CdHgZnSe3 (C2221)

This crystal was derived from CdHgZnTe3 (Imm2; itself made from CdTe by substitution) by replacing Te by Se, then rearranging the Cd and Hg atoms into a pattern of space group C2221.

Method
Structure relaxed by PBEsol in the program VASP. Also run on that structure: the hybrid HSE06@PBE (GPAW) and r2SCAN (VASP). Relaxed separately: the machine-learned potential PET-OMat-S.

Computing times, on virtual CPUs of a shared server
Method | k-points | One run
PBEsol (VASP) | 4×4×4 | not given
r2SCAN (VASP) | 4×4×4 | not given
HSE06@PBE (GPAW) | 2×2×2 | 4.6 min on 4 CPUs
PET-OMat-S | n/a | under 1 s on 1 CPU
One run is the wall time to compute the 12-atom cell from scratch, at fixed geometry with those k-points, plus any analysis of its bands, orbitals and charges, which differs between methods.

Spin-orbit coupling is left out of the properties listed below, though the crystal holds Hg.

Structure
data_CdHgZnSe3
_symmetry_space_group_name_H-M 'C2221'
_symmetry_Int_Tables_number 20
_cell_length_a 5.923
_cell_length_b 18.055
_cell_length_c 5.927
_cell_angle_alpha 90
_cell_angle_beta 90
_cell_angle_gamma 90
loop_
_atom_site_label
_atom_site_fract_x
_atom_site_fract_y
_atom_site_fract_z
Zn1 0 0.25 0.25
Cd1 0 0.0879 0.75
Hg1 0 0.5892 0.25
Se1 0.2477 0.8225 0.0023
Se2 0.7517 0 0

Zn has 4 Se at 2.47 Å; Cd has 4 Se at 2.62 to 2.63 Å; Hg has 4 Se at 2.65 Å.

Stability
At 0 K, PET-OMat-S finds no imaginary vibration in a supercell of 48 atoms.

Properties
Property | Method and value
Band gap (eV) | PBEsol gives 0.07, HSE06@PBE gives 1.02, r2SCAN gives 0.61
Formation energy (eV/atom) | PBEsol gives −0.459, PET-OMat-S gives −0.493
Volume per atom (Å³) | PBEsol gives 26.41, PET-OMat-S gives 27.97
Bulk modulus (GPa) | PET-OMat-S gives 47

The PBEsol gap is so narrow that the bands may be crossed or inverted.